Relaxed structures: Zr3NbC4

One point defect at a time was put into Zr3NbC4: C vacancy (next to 6 Zr); Zr-on-Nb antisite. The perfect cell has 32 atoms. Its lattice was held, and the atoms relaxed.

A neutral C vacancy (next to 6 Zr) in Zr3NbC4 (R-3m), 32-atom cell, relaxed in PBE (VASP):
{"group": "R3m", "cell": {"a": 6.573, "c": 32.242}, "sites": [["C", "3a", 0, 0, 0.1276], ["C", "3a", 0, 0, 0.3745], ["C", "3a", 0, 0, 0.8734], ["C", "9b", 0, 0.5, 0.1277], ["C", "9b", 0.0001, 0.5001, 0.6241], ["C", "9b", 0.0021, 0.501, 0.3755], ["C", "9b", 0.1674, 0.3347, 0.2058], ["Nb", "3a", 0, 0, 0.5005], ["Nb", "9b", 0.1676, 0.3353, 0.8329], ["Zr", "3a", 0, 0, 0.2493], ["Zr", "3a", 0, 0, 0.7511], ["Zr", "3a", 0, 0, 0.9994], ["Zr", "9b", 0.002, 0.501, 0.7523], ["Zr", "9b", 0.0087, 0.5044, 0.0017], ["Zr", "9b", 0.1713, 0.3425, 0.58]]}

A neutral Zr-on-Nb antisite in Zr3NbC4 (R-3m), 32-atom cell, relaxed in PBE (VASP):
{"group": "R-3m", "cell": {"a": 6.573, "c": 32.242}, "sites": [["C", "6c", 0, 0, 0.1242], ["C", "6c", 0, 0, 0.3724], ["C", "18h", 0.0005, 0.5003, 0.1243], ["C", "18h", 0.0064, 0.5032, 0.3729], ["Nb", "9e", 0, 0.5, 0], ["Zr", "3a", 0, 0, 0], ["Zr", "3b", 0, 0, 0.5], ["Zr", "6c", 0, 0, 0.2506], ["Zr", "9d", 0, 0.5, 0.5], ["Zr", "18h", 0.0008, 0.5004, 0.2509]]}
